Relaxed structures: BiAlO3

In BiAlO3, one Bi atom in 8 was replaced by Ge, Sn or Pb. All runs used one cell of 40 atoms, in which the atoms and the lattice relaxed.

Ge substituting for Bi in BiAlO3 (R3c), 1 in 8, spin-polarized, relaxed in PBEsol (VASP):
{"group": "R3", "cell": {"a": 10.694, "c": 13.27}, "sites": [["Al", "3a", 0, 0, 0.2792], ["Al", "3a", 0, 0, 0.7741], ["Al", "9b", 0.0024, 0.5004, 0.7784], ["Al", "9b", 0.1674, 0.3357, 0.614], ["Bi", "3a", 0, 0, 0.5075], ["Bi", "9b", 0.0018, 0.4985, 0.008], ["Bi", "9b", 0.1687, 0.826, 0.8402], ["Ge", "3a", 0, 0, 0.9748], ["O", "9b", 0.0581, 0.3854, 0.7072], ["O", "9b", 0.0601, 0.6689, 0.2046], ["O", "9b", 0.0612, 0.8881, 0.707], ["O", "9b", 0.0661, 0.1733, 0.2081], ["O", "9b", 0.1087, 0.4369, 0.2073], ["O", "9b", 0.117, 0.6713, 0.7057], ["O", "9b", 0.155, 0.0511, 0.8774], ["O", "9b", 0.1624, 0.1019, 0.3729]]}

Sn substituting for Bi in BiAlO3 (R3c), 1 in 8, spin-polarized, relaxed in PBEsol (VASP):
{"group": "R3", "cell": {"a": 10.709, "c": 13.234}, "sites": [["Al", "3a", 0, 0, 0.2785], ["Al", "3a", 0, 0, 0.7775], ["Al", "9b", 0.0016, 0.5004, 0.7792], ["Al", "9b", 0.1668, 0.3345, 0.6122], ["Bi", "3a", 0, 0, 0.5078], ["Bi", "9b", 0.0013, 0.4987, 0.0087], ["Bi", "9b", 0.1678, 0.8319, 0.8415], ["O", "9b", 0.059, 0.3867, 0.7063], ["O", "9b", 0.0595, 0.67, 0.2044], ["O", "9b", 0.0607, 0.8875, 0.7058], ["O", "9b", 0.0634, 0.1731, 0.2075], ["O", "9b", 0.1102, 0.4379, 0.2065], ["O", "9b", 0.1182, 0.6707, 0.7046], ["O", "9b", 0.1598, 0.0526, 0.8729], ["O", "9b", 0.1624, 0.1038, 0.3727], ["Sn", "3a", 0, 0, 0.9975]]}

Pb substituting for Bi in BiAlO3 (R3c), 1 in 8, spin-polarized, relaxed in PBEsol (VASP):
{"group": "R3", "cell": {"a": 10.725, "c": 13.213}, "sites": [["Al", "3a", 0, 0, 0.2787], ["Al", "3a", 0, 0, 0.7798], ["Al", "9b", 0.0004, 0.4999, 0.7795], ["Al", "9b", 0.1667, 0.3342, 0.6115], ["Bi", "3a", 0, 0, 0.508], ["Bi", "9b", 0.0021, 0.4996, 0.5089], ["Bi", "9b", 0.1663, 0.3339, 0.3423], ["O", "9b", 0.0598, 0.3879, 0.7056], ["O", "9b", 0.0605, 0.6715, 0.2053], ["O", "9b", 0.0609, 0.8885, 0.7048], ["O", "9b", 0.061, 0.1721, 0.2061], ["O", "9b", 0.1109, 0.4385, 0.2059], ["O", "9b", 0.1127, 0.6715, 0.7054], ["O", "9b", 0.1619, 0.1053, 0.3726], ["O", "9b", 0.1645, 0.0567, 0.8686], ["Pb", "3a", 0, 0, 0.0121]]}
